Ta3WB3 (R3m)

Ta3WB3 was modelled from Ta3WC3 (R3m; itself made from Ta4C3 by substitution) by replacing C by B.

Structure relaxed by r2SCAN in the program VASP. Relaxed separately: the machine-learned potential MACE-MPA-0.

Computing times, on virtual CPUs of a shared AMD EPYC server
Method | k-points | One run
r2SCAN (VASP) | 13×13×13 | 3.2 min on 6 CPUs
TASK (VASP) | 13×13×13 | 2.6 min on 6 CPUs
MACE-MPA-0 | n/a | under 1 s on 1 CPU
One run is the wall time to compute the 7-atom cell from scratch, at fixed geometry with those k-points, plus any analysis of its bands, orbitals and charges, which differs between methods.

The density of states is a broadened average over interpolated bands, and can be 20% or more from the value at the Fermi level itself.

The crystal is trigonal (R3m). Its primitive cell in POSCAR format:
Ta3WB3
1.0
-3.2179 0 0
1.6089 -2.7867 0
1.6089 0.9289 10.0711
B Ta W
3 3 1
Direct
0.9944 0.4972 0.4916
0.0011 0.0006 0.0017
0.8383 0.9192 0.7575
0.7497 0.3748 0.1245
0.5798 0.7899 0.3698
0.4165 0.2083 0.6248
0.2501 0.6251 0.8752

Formation energy (eV/atom): r2SCAN gives −0.446, MACE-MPA-0 gives −0.423
Volume per atom (Å³): r2SCAN gives 12.90, MACE-MPA-0 gives 12.80
Bulk modulus (GPa): MACE-MPA-0 gives 248
Density of states at E_F (states/eV per atom): r2SCAN gives 0.40

It has no band gap in r2SCAN.

At 0 K, MACE-MPA-0 finds no imaginary vibration in a supercell of 28 atoms.